Relaxed structures: Ta6AsP5

A uniaxial stress strained Ta6AsP5 along [0001]. Positive strain is tensile. The atoms and the rest of the lattice relaxed, so that the only stress is the imposed one.

Ta6AsP5 (P-62m), +1% uniaxial strain along [0001], relaxed in PBEsol (VASP):
{"group": "P-62m", "cell": {"a": 5.65, "c": 6.813}, "sites": [["As", "1a", 0, 0, 0], ["P", "2c", "1/3", "2/3", 0], ["P", "3g", 0, 0.3287, 0.5], ["Ta", "6i", 0, 0.6586, 0.254]]}

Ta6AsP5 (P-62m), +2% uniaxial strain along [0001], relaxed in PBEsol (VASP):
{"group": "P-62m", "cell": {"a": 5.629, "c": 6.88}, "sites": [["As", "1a", 0, 0, 0], ["P", "2c", "1/3", "2/3", 0], ["P", "3g", 0, 0.329, 0.5], ["Ta", "6i", 0, 0.6589, 0.2541]]}

Ta6AsP5 (P-62m), +3% uniaxial strain along [0001], relaxed in PBEsol (VASP):
{"group": "P-62m", "cell": {"a": 5.609, "c": 6.948}, "sites": [["As", "1a", 0, 0, 0], ["P", "2c", "1/3", "2/3", 0], ["P", "3g", 0, 0.3292, 0.5], ["Ta", "6i", 0, 0.6592, 0.2543]]}

Ta6AsP5 (P-62m), +3% uniaxial strain along [0001], other dimensions held, relaxed in PBEsol (VASP):
{"group": "P-62m", "cell": {"a": 5.673, "c": 6.948}, "sites": [["As", "1a", 0, 0, 0], ["P", "2c", "1/3", "2/3", 0], ["P", "3g", 0, 0.3293, 0.5], ["Ta", "6i", 0, 0.6588, 0.2543]]}
